Relaxed structures: ScAlN2

Films of ScAlN2 with (11-20) faces were cut to different thicknesses. Each has the bulk's composition, and bare surfaces. Indices refer to the conventional cell of the ordered crystal (R-3m). On the cubic axes of the simpler crystal in which Sc and Al aren't told apart, (11-20) is of the type {110}. The in-plane lattice was held at the bulk's, and all atoms relaxed.

The (11-20) surface of ScAlN2 (R-3m), 4.5 Å film, relaxed in PBEsol (VASP):
12
Lattice="5.2022 -0.0001 0 -1.7684 4.947 0 0 0 16.0331" pbc="T T F"
N 1.074 1.173 6.538
Sc -0.884 2.473 6.46
N 2.36 3.774 6.538
Al 2.601 0 6.715
Sc 0 0 8.017
N 3.467 1.329 8.017
Al 1.717 2.473 8.017
N -0.033 3.617 8.017
Al 2.601 0 9.318
N 1.074 1.173 9.495
N 2.36 3.774 9.495
Sc -0.884 2.473 9.573

The (11-20) surface of ScAlN2 (R-3m), 6.1 Å film, relaxed in PBEsol (VASP):
16
Lattice="5.2022 -0.0001 0 -1.7684 4.947 0 0 0 17.5497" pbc="T T F"
Sc -0.884 2.473 6.44
N 1.014 1.149 6.519
N 2.419 3.798 6.519
Al 2.601 0 6.836
Al 1.717 2.473 7.669
Sc 0 0 7.93
N 3.415 1.34 7.901
N 0.018 3.607 7.901
N 0.903 1.133 9.649
Sc -0.884 2.473 9.62
N 2.531 3.813 9.649
Al 2.601 0 9.881
Al 1.717 2.473 10.714
N 3.304 1.325 11.03
N 0.13 3.622 11.03
Sc 0 0 11.11

The (11-20) surface of ScAlN2 (R-3m), 7.6 Å film, relaxed in PBEsol (VASP):
20
Lattice="5.2022 -0.0001 0 -1.7684 4.947 0 0 0 19.0662" pbc="T T F"
N 1.034 1.189 6.544
Sc -0.884 2.473 6.462
N 2.4 3.758 6.544
Al 2.601 0 6.775
Sc 0 0 7.932
Al 1.717 2.473 7.928
N 3.431 1.282 7.967
N 0.003 3.665 7.967
Al 2.601 0 9.533
N 1.009 1.25 9.533
Sc -0.884 2.473 9.533
N 2.425 3.697 9.533
Sc 0 0 11.135
N 3.431 1.282 11.1
Al 1.717 2.473 11.138
N 0.003 3.665 11.1
Al 2.601 0 12.291
N 1.034 1.189 12.522
N 2.4 3.758 12.522
Sc -0.884 2.473 12.604

The (11-20) surface of ScAlN2 (R-3m), 9.1 Å film, relaxed in PBEsol (VASP):
24
Lattice="5.2022 -0.0001 0 -1.7684 4.947 0 0 0 20.5828" pbc="T T F"
N 1.033 1.182 6.541
Sc -0.884 2.473 6.454
N 2.401 3.765 6.541
Al 2.601 0 6.804
Sc 0 0 7.901
N 3.433 1.3 7.937
Al 1.717 2.473 7.859
N 0.001 3.647 7.937
N 0.968 1.243 9.549
Sc -0.884 2.473 9.546
N 2.465 3.704 9.549
Al 2.601 0 9.678
Al 1.717 2.473 10.905
Sc 0 0 11.037
N 3.35 1.231 11.034
N 0.084 3.716 11.034
N 0.885 1.173 12.646
N 2.548 3.774 12.646
Al 2.601 0 12.724
Sc -0.884 2.473 12.682
Al 1.717 2.473 13.779
N 3.285 1.292 14.042
N 0.149 3.655 14.042
Sc 0 0 14.129
